Relaxed structures: NiFe

One point defect at a time was put into NiFe: Fe vacancy; B interstitial. The perfect cell has 32 atoms. Its lattice was held, and the atoms relaxed.

A neutral B interstitial in NiFe (P4/mmm), 32-atom cell, spin-polarized, relaxed in PBEsol:
{"group": "I4/mmm", "cell": {"a": 9.868, "c": 7.068}, "sites": [["B", "2a", 0, 0, 0], ["Fe", "4d", 0, 0.5, 0.25], ["Fe", "4e", 0, 0, 0.2702], ["Fe", "8f", 0.25, 0.25, 0.25], ["Fe", "16n", 0, 0.2514, 0.252], ["Ni", "8h", 0.1272, 0.1272, 0.5], ["Ni", "8h", 0.1334, 0.1334, 0], ["Ni", "16l", 0.1239, 0.3756, 0.5]]}
